Crystal record: La2Zn3InAl4 (Amm2)

La2Zn3InAl4 was built from LaGa2Al2 (I4/mmm) by replacing 25% of the Ga by In in an ordered pattern, then replacing Ga by Zn.

Method
Structure relaxed by PBEsol in a DFT program. Relaxed separately: the hybrid HSE06, the machine-learned potential MACE-MPA-0 and r2SCAN.

Computing times, on virtual CPUs of a shared AMD EPYC server
Method | k-points | One run
PBEsol | 5×6×6 | 31 s on 1 CPU
r2SCAN | 5×6×6 | 41 s on 1 CPU
HSE06 | 5×6×6 | 57 s on 6 CPUs
MACE-MPA-0 | n/a | under 1 s on 1 CPU
One run is the wall time to compute the 10-atom cell from scratch, at fixed geometry with those k-points, plus any analysis of its bands, orbitals and charges, which differs between methods.

HSE06 tends to make a metal's bands too wide and its moments too large, so a GGA is often nearer to measurement. The density of states is a broadened average over interpolated bands, and can be 20% or more from the value at the Fermi level itself.

Structure
The crystal is orthorhombic (Amm2). Its primitive cell in POSCAR format:
La2Zn3InAl4
1.0
0 0 -6.1058
0 -6.1012 0
-5.4392 3.0506 0
Al In Zn La
4 1 3 2
Direct
0.7343 0.5067 0.4908
0.2657 0.9841 0.4908
0.7343 0.9841 0.4908
0.2657 0.5067 0.4908
0 0.3859 0.7718
0.5 0.8913 0.7826
0.5 0.113 0.2259
0 0.6235 0.247
0 0.0057 0.0115
0.5 0.499 0.9979

Stability
At 0 K, PBEsol finds no imaginary vibration at the zone centre.

Properties
Formation energy (eV/atom): PBEsol gives −0.426, HSE06 gives −0.475, MACE-MPA-0 gives −0.427, r2SCAN gives −0.482
Volume per atom (Å³): PBEsol gives 20.26, HSE06 gives 20.98, MACE-MPA-0 gives 21.19, r2SCAN gives 20.77
Bulk modulus (GPa): PBEsol gives 77, MACE-MPA-0 gives 72, r2SCAN gives 75
Density of states at E_F (states/eV per atom): PBEsol gives 0.26, HSE06 gives 0.21, r2SCAN gives 0.24
Shear modulus (GPa): PBEsol gives 42, MACE-MPA-0 gives 43, r2SCAN gives 41
Debye temperature from elasticity (K): PBEsol gives 328, MACE-MPA-0 gives 336, r2SCAN gives 328

It has no band gap in PBEsol. It has none in HSE06 either.